Computed properties of Cs2TlInCl6 (P4/mmm)

The starting structure is that of CsPbI3 (Pm-3m), with Pb replaced by equal parts of Tl and In and I replaced by Cl in one ordered arrangement.

Method
r2SCAN: meta-GGA DFT (VASP), gave the structure
PBEsol: plane-wave DFT (VASP), relaxed for itself
PET-OMAD-S: machine-learned potential, relaxed for itself

Computing times, on virtual CPUs of a shared Intel Xeon server
Method | k-points | One run
r2SCAN (VASP) | 6×6×3 | not given
r2SCAN (GPAW) | 6×6×3 | 10 min on 8 CPUs
PBEsol (VASP) | 6×6×3 | not given
LAK (VASP) | 6×6×3 | not given
PET-OMAD-S | n/a | under 1 s on 1 CPU
One run is the wall time to compute the 10-atom cell from scratch, at fixed geometry with those k-points, plus any analysis of its bands, orbitals and charges, which differs between methods.

A machine-learned potential finds that this structure, once disturbed, distorts and gains at least 37 meV per atom. The density of states is a broadened average over interpolated bands, and can be 20% or more from the value at the Fermi level itself.

Properties
Method | Formation energy (eV/atom) | Volume per atom (Å³) | Bulk modulus (GPa) | Density of states at E_F (states/eV per atom)
r2SCAN | −1.628 | 33.43 | n/a | 0.14
PBEsol | −1.427 | 32.27 | n/a | 0.16
PET-OMAD-S | −1.423 | 32.04 | 23 | n/a

It has no band gap in r2SCAN, and the states at the Fermi level are mainly Cl p and In s.

Stability
At 0 K, PET-OMAD-S finds it unstable, with imaginary vibration in a supercell of 40 atoms (down to 150i cm⁻¹).

Structure
{"space_group": "P4/mmm (No. 123)", "abc_angstrom": [5.537, 5.537, 10.907], "angles": [90, 90, 90], "sites": [["Cl", "2f", 0, 0.5, 0], ["Cl", "2g", 0, 0, 0.2252], ["Cl", "2e", 0, 0.5, 0.5], ["In", "1a", 0, 0, 0], ["Cs", "2h", 0.5, 0.5, 0.2689], ["Tl", "1b", 0, 0, 0.5]]}